Relaxed structures: Ge3SiC4

In Ge3SiC4, every Si atom was replaced by Sn or Pb. Each began in the structure of Ge3SiC4, and the atoms and the lattice relaxed within its symmetry.

Ge3SnC4 (P-6m2), unstable to distortion according to a learned potential, relaxed in r2SCAN+rVV10 (VASP) (doubtful: two programs disagree under rev-vdW-DF2):
{"group": "P-6m2", "cell": {"a": 3.325, "c": 13.892}, "sites": [["C", "1c", "1/3", "2/3", 0], ["C", "1d", "1/3", "2/3", 0.5], ["C", "2g", 0, 0, 0.2465], ["Ge", "1a", 0, 0, 0], ["Ge", "2i", "2/3", "1/3", 0.2462], ["Sn", "1b", 0, 0, 0.5]]}

Ge3SnC4 (P-6m2), unstable to distortion according to a learned potential, relaxed in rev-vdW-DF2 (Quantum ESPRESSO) (doubtful: two programs disagree under rev-vdW-DF2):
{"group": "P-6m2", "cell": {"a": 3.346, "c": 13.978}, "sites": [["C", "1c", "1/3", "2/3", 0], ["C", "1d", "1/3", "2/3", 0.5], ["C", "2g", 0, 0, 0.2474], ["Ge", "1a", 0, 0, 0], ["Ge", "2i", "2/3", "1/3", 0.2472], ["Sn", "1b", 0, 0, 0.5]]}

Ge3PbC4 (P-6m2), unstable to distortion according to a learned potential, relaxed in rev-vdW-DF2 (Quantum ESPRESSO):
{"group": "P-6m2", "cell": {"a": 3.395, "c": 14.097}, "sites": [["C", "1c", "1/3", "2/3", 0], ["C", "1d", "1/3", "2/3", 0.5], ["C", "2g", 0, 0, 0.244], ["Ge", "1a", 0, 0, 0], ["Ge", "2i", "2/3", "1/3", 0.2436], ["Pb", "1b", 0, 0, 0.5]]}
